Computed properties of Sc2InY3N6 (P-3m1)

This crystal was modelled from Sc2InAl3N6 (P-3m1; itself made from ScN by substitution) by replacing Al by Y.

We optimised the atoms and lattice with plane-wave r2SCAN in VASP, keeping the symmetry. We then ran the hybrid HSE06 (VASP) on the result.

Computing times, on virtual CPUs of a shared Intel Xeon server
Method | k-points | One run
r2SCAN (VASP) | 8×8×2 | 4.4 min on 1 CPU
r2SCANh (VASP) | 5×5×1 | 8.4 min on 6 CPUs
HSE06 (VASP) | 5×5×1 | 12 min on 6 CPUs
One run is the wall time to compute the 12-atom cell from scratch, at fixed geometry with those k-points, plus any analysis of its bands, orbitals and charges, which differs between methods.

For the thermal conductivity, force constants were fitted to randomly displaced supercells, with k-meshes of their own, for the phonons' Boltzmann equation with three-phonon, four-phonon and isotope scattering. The crystal is perfect, ordered and at its 0 K volume, and conduction and scattering by electrons are left out. With r2SCAN or PBEsol, half of about 90 measured crystals came within a fifth and nine in ten within a factor of 2, not counting the softest and most anharmonic, for which no value is given. Heat that tunnels between modes is added, by Wigner's formula. Where no program gave Born charges under r2SCAN, PBEsol's were used, which in eleven tests changed a value by up to 4%. A random alloy can conduct several times less than an ordered one, and tens of times less if its masses differ widely. A learned potential lacks long-range dipole forces, and is typically 10 to 25% from DFT.

The crystal is trigonal (P-3m1). Its primitive cell in extended XYZ format, in Å:
12
Lattice="3.36 0 0 -1.68 2.9098 0 0 0 16.2561" pbc="T T T"
N 1.68 0.97 1.427
N 0 1.94 14.829
N 0 0 12.269
N 1.68 0.97 9.467
N 0 1.94 6.79
N 0 0 3.987
Y 0 0 0
Y 0 1.94 10.838
Y 1.68 0.97 5.418
Sc 0 1.94 2.707
Sc 1.68 0.97 13.549
In 0 0 8.128

At 0 K, r2SCAN finds no imaginary vibration at the zone centre.

Method | Band gap (eV) | Formation energy (eV/atom) | Volume per atom (Å³) | Mean lattice thermal conductivity at 300 K (W/(m K))
r2SCAN | 0.88 | −1.707 | 13.24 | 10.1
HSE06 | 1.46 | n/a | n/a | n/a

In r2SCAN the gap is indirect; the valence edge is mainly N p; the conduction edge is mainly Y d and Sc d. GAM in the program VASP disagrees on the formation energy, giving −0.829 eV/atom. PBEsol in the program VASP disagrees on the band gap, giving 0.41 eV. mBJ in the program VASP has no result, as it failed a test of convergence.